Computed properties of SnPb3S3Se (Pmmm)

SnPb3S3Se was built from Pb4S3Se (Pmmm; itself made from PbS by substitution) by replacing 25% of the Pb by Sn in an ordered pattern.

How was it computed?
r2SCAN: meta-GGA DFT (our DFT code), gave the structure
HISS+SOC: hybrid DFT (our DFT code), relaxed for itself
PBEsol: plane-wave DFT (our DFT code), relaxed for itself
r2SCAN+SOC: meta-GGA DFT (our DFT code), relaxed for itself

Computing times, on virtual CPUs of a shared AMD EPYC server
Method | k-points | One run
r2SCAN (our DFT code) | 6×4×3 | 51 s on 1 CPU
PBEsol (our DFT code) | 6×4×3 | 30 s on 1 CPU
r2SCAN+SOC (our DFT code) | 6×4×3 | 36 s on 2 CPUs
HSE06 (PySCF) | 4×3×2 | not given
HISS+SOC (our DFT code) | 4×3×2 | 2.9 min on 2 CPUs
One run is the wall time to compute the 8-atom cell from scratch, at fixed geometry with those k-points, plus any analysis of its bands, orbitals and charges, which differs between methods. Semilocal runs correct the energies, forces and stresses of HISS+SOC (our DFT code) for a coarse k-mesh, and a single run's time leaves them out.

The formation energy's elemental references include the S8 molecule. HISS is a doubly range-separated hybrid on PBE, with exact exchange only at middle range.

What does the calculation predict?
Property | Method and value
Band gap (eV) | r2SCAN gives 0.00, HISS+SOC gives 0.18, PBEsol gives 0.00
Formation energy (eV/atom) | r2SCAN gives −0.607, PBEsol gives −0.523, r2SCAN+SOC gives −0.517
Volume per atom (Å³) | r2SCAN gives 26.85, HISS+SOC gives 26.34, PBEsol gives 25.84, r2SCAN+SOC gives 26.64
Bulk modulus (GPa) | PBEsol gives 59
Shear modulus (GPa) | PBEsol gives 31
Debye temperature from elasticity (K) | PBEsol gives 230

It has no band gap in r2SCAN.

What is known of its stability?
The polar vibrations of monochalcogenides of Ge, Sn or Pb are sensitive to the pseudopotential, the basis and, with a narrow gap or none, the k-mesh. Under one functional, two programs can differ on them by tens of cm⁻¹, and even on whether the cell is stable, so a difference between methods needn't come from the functional. At 0 K, r2SCAN finds it unstable, with imaginary vibration at the zone centre (down to 86i cm⁻¹), though local-orbital WC in the program SIESTA finds no imaginary vibration at the zone centre.

Where are the atoms?
Orthorhombic, Pmmm (No. 47), with a = 4.232 Å, b = 5.999 Å, c = 8.461 Å
S 1g (0, 1/2, 1/2), 2s (1/2, 0, 0.244)
Se 1e (0, 1/2, 0)
Sn 1a (0, 0, 0)
Pb 1c (0, 0, 1/2), 2t (1/2, 1/2, 0.256)

Sn has 4 S at 2.96 and 2 Se at 3.00 Å.